Relaxed structures: CaHfO2Te

Films of CaHfO2Te with (100) faces were cut to different thicknesses. Each has the bulk's composition, and bare surfaces. Indices refer to the conventional cell of the ordered crystal (I4mm). The in-plane lattice was held at the bulk's, and all atoms relaxed.

CaHfO2Te (I4mm), relaxed in PBE (VASP):
{"group": "I4mm", "cell": {"a": 3.786, "c": 12.487}, "sites": [["Ca", "2a", 0, 0, 0.3448], ["Hf", "2a", 0, 0, 0.6683], ["O", "4b", 0, 0.5, 0.2375], ["Te", "2a", 0, 0, 0.012]]}

The (100) surface of CaHfO2Te (I4mm), 3.8 Å film, relaxed in PBE (VASP):
10
Lattice="12.4856 0 0 0 3.7861 0 0 0 14.8974" pbc="T T F"
Te 6.808 1.893 5.903
O 2.088 0 6.185
Ca 4.426 0 6.744
Hf 1.809 1.893 7.078
O 9.84 0 7.258
O 3.597 1.893 7.639
Hf 8.052 0 7.82
Ca 10.669 1.893 8.154
O 8.331 1.893 8.712
Te 0.565 0 8.994

The (100) surface of CaHfO2Te (I4mm), 5.7 Å film, relaxed in PBE (VASP):
15
Lattice="12.4856 0 0 0 3.7861 0 0 0 16.7949" pbc="T T F"
O 2.511 0 6.18
Ca 10.511 1.893 6.431
O 9.476 0 6.555
Hf 1.943 1.893 6.711
Te 6.425 1.893 6.896
Te 0.13 0 8.397
Ca 4.411 0 8.397
Hf 8.629 0 8.397
O 3.028 1.893 8.397
O 9.468 1.893 8.397
Te 6.425 1.893 9.899
Hf 1.943 1.893 10.084
O 9.476 0 10.24
Ca 10.511 1.893 10.364
O 2.511 0 10.615

The (100) surface of CaHfO2Te (I4mm), 7.6 Å film, relaxed in PBE (VASP):
20
Lattice="12.4856 0 0 0 3.7861 0 0 0 18.6923" pbc="T T F"
Ca 10.306 1.893 5.647
O 9.155 0 5.679
Te 0.069 0 7.046
O 3.151 0 6.989
Te 6.127 1.893 7.214
Hf 2.401 1.893 7.275
Hf 8.387 0 7.476
O 9.326 1.893 7.648
O 2.829 1.893 9.138
Ca 4.434 0 9.171
Ca 10.677 1.893 9.522
O 9.072 0 9.554
O 3.083 0 11.045
Hf 2.144 1.893 11.216
Hf 8.644 0 11.417
Te 12.37 0 11.478
Te 6.312 1.893 11.646
O 9.394 1.893 11.703
Ca 4.063 0 13.045
O 2.912 1.893 13.013
